Relaxed structures: Ca2Zn3Al

The amount of Ag in Ca2Zn3Al was varied, by putting it in place of one Zn atom (site 1 of 3) in cells of 24 and 12 atoms. In each cell the atoms and the lattice relaxed.

Ca2Zn3Al (Cm), relaxed in r2SCAN+SOC:
{"group": "Cm", "cell": {"a": 10.516, "b": 4.491, "c": 7.335, "beta": 132.93}, "sites": [["Al", "2a", 0.2864, 0, 0.5979], ["Ca", "2a", 0.0001, 0, 0.0005], ["Ca", "2a", 0.4031, 0.5, 0.3984], ["Zn", "2a", 0.1149, 0.5, 0.4152], ["Zn", "2a", 0.1153, 0.5, 0.8057], ["Zn", "2a", 0.288, 0, 0.9731]]}

Ca2Zn3Al (Cm), relaxed in HSE06:
{"group": "Cm", "cell": {"a": 10.682, "b": 4.545, "c": 7.399, "beta": 132.77}, "sites": [["Al", "2a", 0.286, 0, 0.596], ["Ca", "2a", 0.4044, 0.5, 0.4002], ["Ca", "2a", 0.4992, 0.5, 0.9992], ["Zn", "2a", 0.1138, 0.5, 0.8079], ["Zn", "2a", 0.1163, 0.5, 0.4147], ["Zn", "2a", 0.2881, 0, 0.9729]]}

Ag substituting for Zn (site 1 of 3) in Ca2Zn3Al (Cm), 8.33% Ag, relaxed in r2SCAN:
24
Lattice="-4.9777 -4.524 5.4056 4.9777 -4.524 -5.4056 5.5006 -4.524 5.3535" pbc="T T T"
Ca 4.98 -4.524 -5.37
Al 4.999 -4.524 -2.174
Zn 2.179 -6.777 -1.069
Zn 2.179 -2.271 -1.069
Zn 3.158 -4.524 -0.159
Ca 5.245 -6.796 -0.019
Ca 7.463 -9.048 2.097
Ca 2.234 -6.779 2.123
Ca 2.234 -2.269 2.123
Ag 4.377 -9.048 2.237
Zn -0.874 -6.784 2.246
Zn 4.365 -4.524 2.207
Zn -0.874 -2.264 2.246
Al 5.26 -11.354 3.211
Al 5.26 -6.742 3.211
Al 0.045 -4.524 3.203
Zn 2.475 -4.524 4.31
Zn 2.422 -9.048 4.355
Zn 3.417 -11.31 5.216
Zn 3.417 -6.786 5.216
Zn -1.824 -4.524 5.185
Ca 5.498 -9.048 5.351
Ca 0.267 -6.776 5.387
Ca 2.494 -9.048 7.501

Ag substituting for Zn (site 1 of 3) in Ca2Zn3Al (Cm), 8.33% Ag, relaxed in PBEsol:
24
Lattice="-4.9219 -4.4942 5.3432 4.9219 -4.4942 -5.3432 5.4536 -4.4942 5.3053" pbc="T T T"
Al 4.945 -4.494 -2.142
Zn 2.177 -6.732 -1.067
Zn 2.176 -2.256 -1.067
Zn 3.123 -4.494 -0.143
Ca 0.011 -8.988 0.036
Ca 5.202 -6.752 -0.007
Ca 0.006 -4.494 0.002
Ca 7.383 -8.988 2.076
Ca 2.202 -6.737 2.095
Ca 2.202 -2.251 2.095
Ag 4.323 -8.988 2.223
Zn -0.878 -6.739 2.223
Zn 4.31 -4.494 2.188
Zn -0.878 -2.249 2.223
Al 5.211 -11.273 3.186
Al 5.211 -6.704 3.186
Al 0.051 -4.494 3.173
Zn 2.423 -8.988 4.301
Zn 2.476 -4.494 4.255
Zn -1.801 -4.494 5.145
Zn 3.388 -11.235 5.179
Zn 3.388 -6.741 5.179
Ca 0.28 -6.731 5.336
Ca 2.469 -8.988 7.422

Ag substituting for Zn (site 1 of 3) in Ca2Zn3Al (Cm), 8.33% Ag, relaxed in r2SCAN+SOC:
24
Lattice="-4.9771 -4.5232 5.4053 4.9771 -4.5232 -5.4053 5.5007 -4.5232 5.3539" pbc="T T T"
Ca 4.979 -4.523 -5.37
Al 4.998 -4.523 -2.174
Zn 2.18 -6.776 -1.069
Zn 2.18 -2.27 -1.069
Zn 3.158 -4.523 -0.158
Ca 5.245 -6.795 -0.018
Ca 7.462 -9.046 2.097
Ca 2.234 -6.778 2.123
Ca 2.234 -2.268 2.123
Ag 4.377 -9.046 2.238
Zn -0.874 -6.783 2.246
Zn 4.364 -4.523 2.208
Zn -0.874 -2.264 2.246
Al 5.259 -11.351 3.211
Al 5.259 -6.742 3.211
Al 0.045 -4.523 3.204
Zn 2.475 -4.523 4.31
Zn 2.422 -9.046 4.354
Zn 3.417 -11.308 5.217
Zn 3.417 -6.785 5.217
Zn -1.824 -4.523 5.186
Ca 5.498 -9.046 5.352
Ca 0.268 -6.775 5.387
Ca 2.494 -9.046 7.501

Ag substituting for Zn (site 1 of 3) in Ca2Zn3Al (Cm), 8.33% Ag, relaxed in HSE06:
24
Lattice="-5.0284 -4.5777 5.4389 5.0284 -4.5777 -5.4389 5.6152 -4.5777 5.4404" pbc="T T T"
Ca 5.03 -4.578 -5.415
Al 5.069 -4.578 -2.184
Zn 2.181 -6.858 -1.058
Zn 2.181 -2.298 -1.058
Zn 3.206 -4.578 -0.143
Ca 5.327 -6.877 0.001
Ca 7.593 -9.155 2.166
Ca 2.286 -6.862 2.169
Ca 2.286 -2.293 2.169
Ag 4.473 -9.155 2.292
Zn -0.858 -6.864 2.264
Zn 4.462 -4.578 2.252
Zn -0.858 -2.291 2.264
Al 0.067 -4.578 3.226
Al 5.358 -11.483 3.258
Al 5.358 -6.828 3.258
Zn 2.468 -9.155 4.416
Zn 2.516 -4.578 4.38
Zn -1.819 -4.578 5.24
Zn 3.498 -11.446 5.293
Zn 3.498 -6.865 5.293
Ca 5.609 -9.155 5.432
Ca 0.298 -6.856 5.44
Ca 2.574 -9.155 7.605

Ag substituting for Zn (site 1 of 3) in Ca2Zn3Al (Cm), 16.7% Ag, relaxed in r2SCAN:
12
Lattice="-5.2272 -2.2721 0.0514 -0.2382 2.2795 -5.3742 5.2419 -6.8501 -0.0538" pbc="T T T"
Ca -0.22 -6.847 -5.361
Ca -0.222 -2.273 -5.352
Ca 1.988 -4.56 -3.261
Ca -3.26 -2.283 -3.235
Zn -1.113 -4.557 -3.125
Ag -1.118 -0.002 -3.096
Al -0.213 -6.805 -2.139
Al -0.209 -2.316 -2.148
Zn 2.173 -6.833 -1.048
Zn -3.016 -4.573 -1.041
Zn 3.173 -4.566 -0.182
Zn -2.082 -2.276 -0.194

Ag substituting for Zn (site 1 of 3) in Ca2Zn3Al (Cm), 16.7% Ag, relaxed in PBEsol:
12
Lattice="-5.1807 -2.2532 0.0439 -0.2433 2.2608 -5.3186 5.1965 -6.7962 -0.0472" pbc="T T T"
Ca -0.217 -2.253 -5.294
Ca -5.411 0.002 -5.253
Ca 1.953 -4.527 -3.237
Ca -3.241 -2.263 -3.209
Zn -1.122 -4.522 -3.097
Ag -1.123 -0.002 -3.063
Al -0.218 -6.756 -2.114
Al -0.209 -2.292 -2.125
Zn 2.171 -6.78 -1.047
Zn -2.97 -4.536 -1.048
Zn 3.141 -4.53 -0.167
Zn -2.065 -2.258 -0.176

Ag substituting for Zn (site 1 of 3) in Ca2Zn3Al (Cm), 16.7% Ag, relaxed in r2SCAN+SOC:
12
Lattice="-5.2273 -2.2715 0.0509 -0.2386 2.2789 -5.3743 5.2418 -6.848 -0.0533" pbc="T T T"
Ca -0.222 -2.272 -5.352
Ca -5.462 0.003 -5.308
Ca 1.987 -4.559 -3.262
Ca -3.26 -2.282 -3.235
Zn -1.114 -4.556 -3.125
Ag -1.119 -0.002 -3.096
Al -0.214 -6.804 -2.138
Al -0.21 -2.314 -2.148
Zn 2.173 -6.831 -1.049
Zn -3.016 -4.572 -1.042
Zn 3.173 -4.565 -0.182
Zn -2.082 -2.276 -0.193

Ag substituting for Zn (site 1 of 3) in Ca2Zn3Al (Cm), 16.7% Ag, relaxed in HSE06:
12
Lattice="-5.3027 -2.2987 0.0312 -0.2637 2.3079 -5.4305 5.3208 -6.9375 -0.0339" pbc="T T T"
Ca -0.246 -2.302 -5.419
Ca -5.562 0.006 -5.388
Ca 2.01 -4.62 -3.28
Ca -3.318 -2.31 -3.273
Zn -1.123 -4.614 -3.16
Ag -1.135 -0.002 -3.123
Al -0.222 -6.897 -2.175
Al -0.222 -2.337 -2.185
Zn -3.087 -4.628 -1.056
Zn 2.186 -6.921 -1.049
Zn 3.221 -4.623 -0.173
Zn -2.104 -2.305 -0.195
